Relaxed structures: Co2Au2GaSb

In Co2Au2GaSb, every Au atom was replaced by Ni, Cu, Pd or Ag. Each began in the structure of Co2Au2GaSb, and the atoms and the lattice relaxed within its symmetry.

Co2Au2GaSb (P-6m2), unstable to distortion according to a learned potential, relaxed in PBEsol (VASP):
{"group": "P-6m2", "cell": {"a": 4.259, "c": 5.699}, "sites": [["Au", "2i", "2/3", "1/3", 0.2396], ["Co", "1b", 0, 0, 0.5], ["Co", "1c", "1/3", "2/3", 0], ["Ga", "1a", 0, 0, 0], ["Sb", "1d", "1/3", "2/3", 0.5]]}

Co2Ni2GaSb (P-6m2), held on the lattice of Co2Au2GaSb, spin-polarized, relaxed in PBEsol (VASP):
{"group": "P-6m2", "cell": {"a": 4.259, "c": 5.699}, "sites": [["Co", "1b", 0, 0, 0.5], ["Co", "1c", "1/3", "2/3", 0], ["Ga", "1a", 0, 0, 0], ["Ni", "2i", "2/3", "1/3", 0.2244], ["Sb", "1d", "1/3", "2/3", 0.5]]}
